Relaxed structures: Mg3Zn5O8

In Mg3Zn5O8, every Zn atom was replaced by Co, Cu or Cd. Each began in the structure of Mg3Zn5O8, and the atoms and the lattice relaxed within its symmetry.

Mg3Cd5O8 (P3m1), held on the lattice of Mg3Zn5O8, relaxed in PBEsol (VASP):
{"group": "P3m1", "cell": {"a": 3.259, "c": 20.628}, "sites": [["Cd", "1b", "1/3", "2/3", 0.5014], ["Cd", "1c", "2/3", "1/3", 0.1231], ["Cd", "1c", "2/3", "1/3", 0.3645], ["Cd", "1c", "2/3", "1/3", 0.6391], ["Cd", "1c", "2/3", "1/3", 0.8812], ["Mg", "1b", "1/3", "2/3", 0.2382], ["Mg", "1b", "1/3", "2/3", 0.7543], ["Mg", "1b", "1/3", "2/3", 0.9962], ["O", "1b", "1/3", "2/3", 0.0848], ["O", "1b", "1/3", "2/3", 0.3268], ["O", "1b", "1/3", "2/3", 0.6003], ["O", "1b", "1/3", "2/3", 0.8428], ["O", "1c", "2/3", "1/3", 0.2234], ["O", "1c", "2/3", "1/3", 0.4634], ["O", "1c", "2/3", "1/3", 0.7394], ["O", "1c", "2/3", "1/3", 0.9815]]}
